Trigonal CsPdAu3C6N6 from first principles

CsPdAu3C6N6 was modelled from KNiAu3C6N6 (P312) by replacing Ni by Pd, then replacing K by Cs.

Structure relaxed by r2SCAN in the program VASP. Relaxed separately: PBEsol (VASP).

Computing times, on virtual CPUs of a shared AMD EPYC server
Method | k-points | One run
r2SCAN (VASP) | 5×5×4 | not given
r2SCAN (GPAW) | 5×5×4 | 24 min on 8 CPUs
PBEsol (VASP) | 5×5×4 | not given
TPSS (VASP) | 5×5×4 | not given
One run is the wall time to compute the 17-atom cell from scratch, at fixed geometry with those k-points, plus any analysis of its bands, orbitals and charges, which differs between methods.

The cell's proportions changed by 23% as it relaxed. The formation energy's elemental references include diamond-cubic C. The density of states is a broadened average over interpolated bands, and can be 20% or more from the value at the Fermi level itself. The k-mesh alone can make changes of about 3% in the density of states, so its trend here is hardly resolved. A review of the runs doubts the density of states, as the average over energy may be far from the value at the Fermi level itself, and can even change the other way.

The crystal is trigonal (P312). Its primitive cell in fractional coordinates:
a, b, c = 7.411, 7.411, 7.543 Å; α, β, γ = 90°, 90°, 120°
C 0.3554 0.0081 0.2982
C 0.9919 0.3472 0.2982
C 0.6528 0.6446 0.2982
C 0.9919 0.6446 0.7018
C 0.6528 0.0081 0.7018
C 0.3554 0.3472 0.7018
N 0.0948 0.4356 0.176
N 0.5644 0.6592 0.176
N 0.3408 0.9052 0.176
N 0.5644 0.9052 0.824
N 0.3408 0.4356 0.824
N 0.0948 0.6592 0.824
Cs 0 0 0
Pd 0.3333 0.6667 0
Au 0.8173 0.1827 0.5
Au 0.8173 0.6346 0.5
Au 0.3654 0.1827 0.5

Method | Formation energy (eV/atom) | Volume per atom (Å³) | Density of states within 0.4 eV of E_F (states/eV per atom)
r2SCAN | 0.264 | 21.10 | 0.33
PBEsol | 0.370 | 20.57 | 0.33

It has no band gap in r2SCAN, and the states at the Fermi level are mainly Pd d. In GPAW, r2SCAN gives a formation energy of 0.313 eV/atom. The hybrid HSE06 in the program VASP has no result, as it failed a test of convergence. The machine-learned potential MACE-MPA-0 has no result, as it relaxes the parent to another structure.

In r2SCAN it is unstable against its elements.